K5AuI2Br2 (Cm)

K5AuI2Br2 was derived from K5AuCl4 (C2/m) by replacing Cl by I, then replacing 50% of the I by Br in an ordered pattern.

Our DFT code relaxed the cell in r2SCAN, with our DFT code's soft PAW datasets, plane waves to 500 eV, Gaussian smearing of 0.02 eV. A copy was also relaxed with PBEsol (our DFT code) and the machine-learned potential PET-OMAD-S.

Computing times, on virtual CPUs of a shared Intel Xeon server
Method | k-points | One run
r2SCAN (our DFT code) | 5×5×5 | 7.4 min on 2 CPUs
PBEsol (our DFT code) | 5×5×5 | 2.8 min on 2 CPUs
r2SCAN+rVV10 (our DFT code) | 5×5×5 | 3.4 min on 2 CPUs
HSE06 (VASP) | 3×3×3 | not given
DD-RSH-CAM (our DFT code) | 3×3×3 | 3.4 min on 2 CPUs
PET-OMAD-S | n/a | under 1 s on 1 CPU
One run is the wall time to compute the 10-atom cell from scratch, at fixed geometry with those k-points, plus any analysis of its bands, orbitals and charges, which differs between methods. One run of DD-RSH-CAM (our DFT code) leaves out the run for its permittivity.

Spin-orbit coupling is left out of the properties listed below, though the crystal holds I. The formation energy's elemental references include the Br2 molecule and the I2 molecule.

The crystal is monoclinic (Cm). Its primitive cell in POSCAR format:
K5AuI2Br2
1.0
0 -4.8104 0
-8.0208 2.4052 -0.0237
-2.1808 2.4052 -10.2923
I Br K Au
2 2 5 1
Direct
0.8019 0.9018 0.702
0.398 0.6954 0.1006
0.2008 0.0988 0.3028
0.5993 0.298 0.9006
0.0107 0.0171 0.0043
0.7919 0.38 0.2038
0.1891 0.5798 0.7984
0.6031 0.8079 0.3982
0.4052 0.2157 0.5948
0 0.5055 0.4945

Band gap (eV): r2SCAN gives 3.77, PBEsol gives 3.43
Formation energy (eV/atom): r2SCAN gives −1.601, PBEsol gives −1.390, PET-OMAD-S gives −1.367
Volume per atom (Å³): r2SCAN gives 39.69, PBEsol gives 38.48, PET-OMAD-S gives 38.47
Mean static permittivity: r2SCAN gives 5.3, PBEsol gives 5.8

In r2SCAN the gap is direct; the valence edge is mainly Au s. The hybrid DD-RSH-CAM in our DFT code disagrees on the band gap, giving 4.95 eV.

At 0 K, r2SCAN finds no imaginary vibration at the zone centre. Its r2SCAN energy of mixing from K5AuI4 and K5AuBr4 in the C2/m structure is +5 meV/atom.